Relaxed structures: CuAl4

Films of CuAl4 with (001) faces were cut to different thicknesses. Each has the bulk's composition, and bare surfaces. Indices refer to the conventional cell of the ordered crystal (Immm). On the cubic axes of the simpler crystal in which Al and Cu aren't told apart, (001) is of the type {110}. The in-plane lattice was held at the bulk's, and all atoms relaxed.

The (001) surface of CuAl4 (Immm), 7.0 Å film, relaxed in PBEsol (VASP):
5
Lattice="2.7674 0 0 0 3.8749 0 0 0 18.5441" pbc="T T F"
Al 0 0 6.558
Al 1.384 1.937 7.942
Cu 0 0 9.272
Al 1.384 1.937 10.602
Al 0 0 11.986

The (001) surface of CuAl4 (Immm), 14.0 Å film, relaxed in PBEsol (VASP):
10
Lattice="2.7674 0 0 0 3.8749 0 0 0 25.5649" pbc="T T F"
Al 0 0 6.587
Al 1.384 1.937 7.965
Cu 0 0 9.31
Al 1.384 1.937 10.619
Al 0 0 12.068
Al 1.384 1.937 13.497
Al 0 0 14.945
Cu 1.384 1.937 16.254
Al 0 0 17.599
Al 1.384 1.937 18.977

The (001) surface of CuAl4 (Immm), 21.1 Å film, relaxed in PBEsol (VASP):
15
Lattice="2.7674 0 0 0 3.8749 0 0 0 32.5856" pbc="T T F"
Al 0 0 6.662
Al 1.384 1.937 8.024
Cu 0 0 9.388
Al 1.384 1.937 10.676
Al 0 0 12.105
Al 1.384 1.937 13.527
Al 0 0 14.966
Cu 1.384 1.937 16.293
Al 0 0 17.619
Al 1.384 1.937 19.058
Al 0 0 20.48
Al 1.384 1.937 21.91
Cu 0 0 23.197
Al 1.384 1.937 24.561
Al 0 0 25.924
